Crystal record: La4LiGaO8 (C2/m)

La4LiGaO8 was derived from La4CuAlO8 (C2/m; itself made from La2NiO4 by substitution) by replacing Al by Ga, then replacing Cu by Li.

The geometry is from PBEsol (VASP, 520 eV cutoff) under symmetry constraints. Values from the machine-learned potential SevenNet-0+D3(BJ) follow a separate relaxation.

Computing times, on virtual CPUs of a shared server
Method | k-points | One run
PBEsol (VASP) | 5×5×5 | 4.1 min on 4 CPUs
SevenNet-0+D3(BJ) | n/a | under 1 s on 1 CPU
One run is the wall time to compute the 14-atom cell from scratch, at fixed geometry with those k-points, plus any analysis of its bands, orbitals and charges, which differs between methods.

{"space_group": "C2/m (No. 12)", "abc_angstrom": [12.565, 5.356, 5.451], "angles": [90, 90.09, 90], "sites": [["O", "8j", 0.0094, 0.2499, 0.2461], ["O", "4i", 0.8263, 0, 0.0376], ["O", "4i", 0.3169, 0, 0.4471], ["Ga", "2a", 0, 0, 0], ["Li", "2d", 0, 0.5, 0.5], ["La", "4i", 0.3631, 0, 0.0168], ["La", "4i", 0.1365, 0, 0.5053]]}

Li has 6 O at 1.93 to 2.32 Å; La has 8 O at 2.29 to 2.75 Å; Ga has 6 O at 1.90 to 2.19 Å.

At 0 K, SevenNet-0+D3(BJ) finds no imaginary vibration at the zone centre.

Property | PBEsol | SevenNet-0+D3(BJ)
Band gap (eV) | 2.64 | n/a
Formation energy (eV/atom) | −3.090 | −3.122
Volume per atom (Å³) | 13.10 | 13.35
Bulk modulus (GPa) | n/a | 111
Harmonic-mean electron mass (m_e) | 0.846 | n/a

In PBEsol the gap is direct; the valence edge is mainly O p; the conduction edge is mainly La d.